Relaxed structures: Cs2CaClI3

Films of Cs2CaClI3 with (010) faces were cut to different thicknesses. Each has the bulk's composition, and bare surfaces. Indices refer to the conventional cell of the ordered crystal (Immm). The in-plane lattice was held at the bulk's, and all atoms relaxed.

The (010) surface of Cs2CaClI3 (Immm), 6.0 Å film, relaxed in HSE06:
14
Lattice="19.7695 0 0 0 5.4117 0 0 0 16.0241" pbc="T T F"
I 0 0 5.881
I 6.805 2.706 6.64
I 12.965 2.706 6.64
Cs 2.83 2.706 6.722
Cs 16.939 2.706 6.722
Cl 9.885 0 7.013
Ca 9.885 2.706 7.053
Ca 0 0 8.971
Cl 0 2.706 9.011
Cs 7.055 0 9.302
Cs 12.715 0 9.302
I 3.08 0 9.384
I 16.689 0 9.384
I 9.885 2.706 10.143

The (010) surface of Cs2CaClI3 (Immm), 6.0 Å film, relaxed in PBEsol:
14
Lattice="19.2889 0 0 0 5.3251 0 0 0 16.0241" pbc="T T F"
I 0 0 5.947
I 6.6 2.663 6.656
I 12.689 2.663 6.656
Cs 2.743 2.663 6.764
Cs 16.546 2.663 6.764
Cl 9.644 0 7.009
Ca 9.644 2.663 7.029
Ca 0 0 8.995
Cl 0 2.663 9.015
Cs 6.901 0 9.261
Cs 12.388 0 9.261
I 3.044 0 9.368
I 16.245 0 9.368
I 9.644 2.663 10.077

The (010) surface of Cs2CaClI3 (Immm), 6.0 Å film, relaxed in r2SCAN:
14
Lattice="19.6733 0 0 0 5.3947 0 0 0 16.0241" pbc="T T F"
I 0 0 5.893
I 6.759 2.697 6.63
I 12.914 2.697 6.63
Cs 2.813 2.697 6.712
Cs 16.86 2.697 6.712
Cl 9.837 0 7.027
Ca 9.837 2.697 7.043
Ca 0 0 8.981
Cl 0 2.697 8.997
Cs 7.023 0 9.312
Cs 12.65 0 9.312
I 3.077 0 9.394
I 16.596 0 9.394
I 9.837 2.697 10.131

The (010) surface of Cs2CaClI3 (Immm), 9.1 Å film, relaxed in HSE06:
21
Lattice="19.7695 0 0 0 5.4117 0 0 0 19.0482" pbc="T T F"
Cl 9.885 0 6.209
I 0 0 6.347
Ca 9.885 2.706 6.451
I 6.732 2.706 6.598
I 13.038 2.706 6.598
Cs 2.881 2.706 6.782
Cs 16.889 2.706 6.782
Ca 0 0 9.524
I 3.167 0 9.524
Cs 7.117 0 9.524
Cs 12.652 0 9.524
I 16.603 0 9.524
Cl 0 2.706 9.524
I 9.885 2.706 9.524
Cs 2.881 2.706 12.266
Cs 16.889 2.706 12.266
I 6.732 2.706 12.45
I 13.038 2.706 12.45
Ca 9.885 2.706 12.597
I 0 0 12.701
Cl 9.885 0 12.84

The (010) surface of Cs2CaClI3 (Immm), 9.1 Å film, relaxed in PBEsol:
21
Lattice="19.2889 0 0 0 5.3251 0 0 0 19.0482" pbc="T T F"
Cl 9.644 0 6.316
I 0 0 6.398
Ca 9.644 2.663 6.507
I 6.538 2.663 6.69
I 12.751 2.663 6.69
Cs 2.784 2.663 6.862
Cs 16.505 2.663 6.862
Ca 0 0 9.524
I 3.116 0 9.524
Cs 6.967 0 9.524
Cs 12.322 0 9.524
I 16.173 0 9.524
Cl 0 2.663 9.524
I 9.644 2.663 9.524
Cs 2.784 2.663 12.186
Cs 16.505 2.663 12.186
I 6.538 2.663 12.358
I 12.751 2.663 12.358
Ca 9.644 2.663 12.541
I 0 0 12.651
Cl 9.644 0 12.732

The (010) surface of Cs2CaClI3 (Immm), 9.1 Å film, relaxed in r2SCAN:
21
Lattice="19.6733 0 0 0 5.3947 0 0 0 19.0482" pbc="T T F"
Cl 9.837 0 6.323
I 0 0 6.352
Ca 9.837 2.697 6.473
I 6.688 2.697 6.596
I 12.985 2.697 6.596
Cs 2.854 2.697 6.788
Cs 16.819 2.697 6.788
Ca 0 0 9.524
I 3.167 0 9.524
Cs 7.102 0 9.524
Cs 12.571 0 9.524
I 16.507 0 9.524
Cl 0 2.697 9.524
I 9.837 2.697 9.524
Cs 2.854 2.697 12.26
Cs 16.819 2.697 12.26
I 6.688 2.697 12.452
I 12.985 2.697 12.452
Ca 9.837 2.697 12.575
I 0 0 12.696
Cl 9.837 0 12.725

The (010) surface of Cs2CaClI3 (Immm), 12.1 Å film, relaxed in HSE06:
28
Lattice="19.7695 0 0 0 5.4117 0 0 0 22.0723" pbc="T T F"
I 0 0 6.052
Cl 9.885 0 6.626
I 6.769 2.706 6.561
Ca 9.885 2.706 6.649
I 13.001 2.706 6.561
Cs 2.834 2.706 6.751
Cs 16.936 2.706 6.751
Cl 0 2.706 9.111
Ca 0 0 9.195
Cs 7.08 0 9.363
Cs 12.69 0 9.363
I 3.162 0 9.464
I 16.607 0 9.464
I 9.885 2.706 9.737
I 0 0 12.336
I 6.723 2.706 12.608
I 13.047 2.706 12.608
Cs 2.805 2.706 12.709
Cs 16.964 2.706 12.709
Ca 9.885 2.706 12.878
Cl 9.885 0 12.961
Cs 7.051 0 15.322
Cs 12.718 0 15.322
Ca 0 0 15.423
Cl 0 2.706 15.446
I 3.116 0 15.511
I 16.653 0 15.511
I 9.885 2.706 16.02

The (010) surface of Cs2CaClI3 (Immm), 12.1 Å film, relaxed in PBEsol:
28
Lattice="19.2889 0 0 0 5.3251 0 0 0 22.0723" pbc="T T F"
I 0 0 6.155
I 6.57 2.663 6.675
Ca 9.644 2.663 6.718
I 12.719 2.663 6.675
Cl 9.644 0 6.763
Cs 2.75 2.663 6.881
Cs 16.539 2.663 6.881
Ca 0 0 9.246
Cl 0 2.663 9.177
Cs 6.931 0 9.417
Cs 12.357 0 9.417
I 3.11 0 9.537
I 16.179 0 9.537
I 9.644 2.663 9.75
I 0 0 12.322
I 6.535 2.663 12.535
I 12.754 2.663 12.535
Cs 2.713 2.663 12.655
Cs 16.576 2.663 12.655
Ca 9.644 2.663 12.826
Cl 9.644 0 12.895
Cs 6.895 0 15.191
Cs 12.394 0 15.191
Cl 0 2.663 15.309
Ca 0 0 15.354
I 3.074 0 15.397
I 16.215 0 15.397
I 9.644 2.663 15.918

The (010) surface of Cs2CaClI3 (Immm), 12.1 Å film, relaxed in r2SCAN:
28
Lattice="19.6733 0 0 0 5.3947 0 0 0 22.0723" pbc="T T F"
I 0 0 6.081
I 6.723 2.697 6.587
I 12.95 2.697 6.587
Cl 9.837 0 6.694
Ca 9.837 2.697 6.668
Cs 2.822 2.697 6.773
Cs 16.851 2.697 6.773
Ca 0 0 9.215
Cl 0 2.697 9.15
Cs 7.062 0 9.412
Cs 12.611 0 9.412
I 3.163 0 9.495
I 16.511 0 9.495
I 9.837 2.697 9.741
I 0 0 12.332
I 6.674 2.697 12.577
I 12.999 2.697 12.577
Cs 2.774 2.697 12.66
Cs 16.899 2.697 12.66
Cl 9.837 0 12.922
Ca 9.837 2.697 12.857
Cs 7.014 0 15.3
Cs 12.659 0 15.3
Ca 0 0 15.404
Cl 0 2.697 15.379
I 3.114 0 15.485
I 16.559 0 15.485
I 9.837 2.697 15.992

The (010) surface of Cs2CaClI3 (Immm), 15.1 Å film, relaxed in HSE06:
35
Lattice="19.7695 0 0 0 5.4117 0 0 0 25.0964" pbc="T T F"
I 0 0 6.227
Cl 9.885 0 6.151
Ca 9.885 2.706 6.39
I 6.737 2.706 6.563
I 13.033 2.706 6.563
Cs 2.861 2.706 6.819
Cs 16.909 2.706 6.819
Ca 0 0 9.369
Cs 7.097 0 9.432
Cs 12.672 0 9.432
Cl 0 2.706 9.351
I 9.885 2.706 9.463
I 3.158 0 9.557
I 16.612 0 9.557
I 0 0 12.548
Cl 9.885 0 12.548
Cs 2.858 2.706 12.548
I 6.709 2.706 12.548
Ca 9.885 2.706 12.548
I 13.061 2.706 12.548
Cs 16.912 2.706 12.548
I 3.158 0 15.539
I 16.612 0 15.539
I 9.885 2.706 15.633
Ca 0 0 15.728
Cs 7.097 0 15.665
Cs 12.672 0 15.665
Cl 0 2.706 15.745
Cs 2.861 2.706 18.277
Cs 16.909 2.706 18.277
I 6.737 2.706 18.533
I 13.033 2.706 18.533
Ca 9.885 2.706 18.706
I 0 0 18.869
Cl 9.885 0 18.946

The (010) surface of Cs2CaClI3 (Immm), 15.1 Å film, relaxed in PBEsol:
35
Lattice="19.2889 0 0 0 5.3251 0 0 0 25.0964" pbc="T T F"
I 0 0 6.348
Cl 9.644 0 6.293
Ca 9.644 2.663 6.503
I 6.544 2.663 6.74
I 12.745 2.663 6.74
Cs 2.772 2.663 6.981
Cs 16.517 2.663 6.981
Ca 0 0 9.437
Cl 0 2.663 9.429
Cs 6.944 0 9.536
Cs 12.345 0 9.536
I 9.644 2.663 9.524
I 3.107 0 9.651
I 16.182 0 9.651
I 0 0 12.548
Cl 9.644 0 12.548
Cs 2.76 2.663 12.548
I 6.52 2.663 12.548
Ca 9.644 2.663 12.548
I 12.769 2.663 12.548
Cs 16.529 2.663 12.548
I 3.107 0 15.445
I 16.182 0 15.445
Cs 6.944 0 15.56
Cs 12.345 0 15.56
I 9.644 2.663 15.572
Ca 0 0 15.66
Cl 0 2.663 15.667
Cs 2.772 2.663 18.116
Cs 16.517 2.663 18.116
I 6.544 2.663 18.356
I 12.745 2.663 18.356
Ca 9.644 2.663 18.593
I 0 0 18.749
Cl 9.644 0 18.803

The (010) surface of Cs2CaClI3 (Immm), 15.1 Å film, relaxed in r2SCAN:
35
Lattice="19.6733 0 0 0 5.3947 0 0 0 25.0964" pbc="T T F"
I 0 0 6.254
Cl 9.837 0 6.281
Ca 9.837 2.697 6.433
I 6.693 2.697 6.585
I 12.98 2.697 6.585
Cs 2.84 2.697 6.847
Cs 16.833 2.697 6.847
Ca 0 0 9.388
Cl 0 2.697 9.383
Cs 7.076 0 9.467
Cs 12.597 0 9.467
I 9.837 2.697 9.487
I 3.158 0 9.586
I 16.516 0 9.586
I 0 0 12.548
Cl 9.837 0 12.548
Cs 2.821 2.697 12.548
I 6.662 2.697 12.548
Ca 9.837 2.697 12.548
I 13.011 2.697 12.548
Cs 16.852 2.697 12.548
I 3.158 0 15.511
I 16.516 0 15.511
Cs 7.076 0 15.63
Cs 12.597 0 15.63
I 9.837 2.697 15.61
Ca 0 0 15.708
Cl 0 2.697 15.714
Cs 2.84 2.697 18.25
Cs 16.833 2.697 18.25
I 6.693 2.697 18.512
I 12.98 2.697 18.512
Ca 9.837 2.697 18.663
I 0 0 18.843
Cl 9.837 0 18.815
